Relaxed structures: TaW3S3Se5

In TaW3S3Se5, every Ta atom was replaced by V or Nb. Each began in the structure of TaW3S3Se5, and the atoms and the lattice relaxed within its symmetry.

TaW3S3Se5 (P3m1), relaxed in rev-vdW-DF2 (VASP):
{"group": "P3m1", "cell": {"a": 3.286, "c": 25.545}, "sites": [["S", "1a", 0, 0, 0.0665], ["S", "1a", 0, 0, 0.187], ["S", "1c", "2/3", "1/3", 0.435], ["Se", "1a", 0, 0, 0.5559], ["Se", "1a", 0, 0, 0.6884], ["Se", "1c", "2/3", "1/3", 0.3086], ["Se", "1c", "2/3", "1/3", 0.81], ["Se", "1c", "2/3", "1/3", 0.9463], ["Ta", "1a", 0, 0, 0.8781], ["W", "1a", 0, 0, 0.3753], ["W", "1c", "2/3", "1/3", 0.1268], ["W", "1c", "2/3", "1/3", 0.6221]]}

VW3S3Se5 (P3m1), spin-polarized, relaxed in r2SCAN+D3(BJ) (VASP):
{"group": "P3m1", "cell": {"a": 3.251, "c": 25.489}, "sites": [["S", "1a", 0, 0, 0.0651], ["S", "1a", 0, 0, 0.1855], ["S", "1c", "2/3", "1/3", 0.4348], ["Se", "1a", 0, 0, 0.5573], ["Se", "1a", 0, 0, 0.6894], ["Se", "1c", "2/3", "1/3", 0.3087], ["Se", "1c", "2/3", "1/3", 0.8157], ["Se", "1c", "2/3", "1/3", 0.9413], ["V", "1a", 0, 0, 0.8785], ["W", "1a", 0, 0, 0.3751], ["W", "1c", "2/3", "1/3", 0.1253], ["W", "1c", "2/3", "1/3", 0.6233]]}

VW3S3Se5 (P3m1), spin-polarized, relaxed in rev-vdW-DF2 (VASP):
{"group": "P3m1", "cell": {"a": 3.25, "c": 25.463}, "sites": [["S", "1a", 0, 0, 0.064], ["S", "1a", 0, 0, 0.1858], ["S", "1c", "2/3", "1/3", 0.4357], ["Se", "1a", 0, 0, 0.5569], ["Se", "1a", 0, 0, 0.691], ["Se", "1c", "2/3", "1/3", 0.3079], ["Se", "1c", "2/3", "1/3", 0.8148], ["Se", "1c", "2/3", "1/3", 0.9416], ["V", "1a", 0, 0, 0.8782], ["W", "1a", 0, 0, 0.3753], ["W", "1c", "2/3", "1/3", 0.1249], ["W", "1c", "2/3", "1/3", 0.6239]]}

NbW3S3Se5 (P3m1), relaxed in r2SCAN+D3(BJ) (VASP):
{"group": "P3m1", "cell": {"a": 3.283, "c": 25.508}, "sites": [["Nb", "1a", 0, 0, 0.878], ["S", "1a", 0, 0, 0.0669], ["S", "1a", 0, 0, 0.1864], ["S", "1c", "2/3", "1/3", 0.4346], ["Se", "1a", 0, 0, 0.5567], ["Se", "1a", 0, 0, 0.6877], ["Se", "1c", "2/3", "1/3", 0.3095], ["Se", "1c", "2/3", "1/3", 0.8105], ["Se", "1c", "2/3", "1/3", 0.9456], ["W", "1a", 0, 0, 0.3754], ["W", "1c", "2/3", "1/3", 0.1267], ["W", "1c", "2/3", "1/3", 0.6222]]}

NbW3S3Se5 (P3m1), relaxed in rev-vdW-DF2 (VASP):
{"group": "P3m1", "cell": {"a": 3.283, "c": 25.54}, "sites": [["Nb", "1a", 0, 0, 0.8779], ["S", "1a", 0, 0, 0.0664], ["S", "1a", 0, 0, 0.187], ["S", "1c", "2/3", "1/3", 0.4351], ["Se", "1a", 0, 0, 0.5559], ["Se", "1a", 0, 0, 0.6886], ["Se", "1c", "2/3", "1/3", 0.3086], ["Se", "1c", "2/3", "1/3", 0.8097], ["Se", "1c", "2/3", "1/3", 0.9464], ["W", "1a", 0, 0, 0.3754], ["W", "1c", "2/3", "1/3", 0.1268], ["W", "1c", "2/3", "1/3", 0.6223]]}
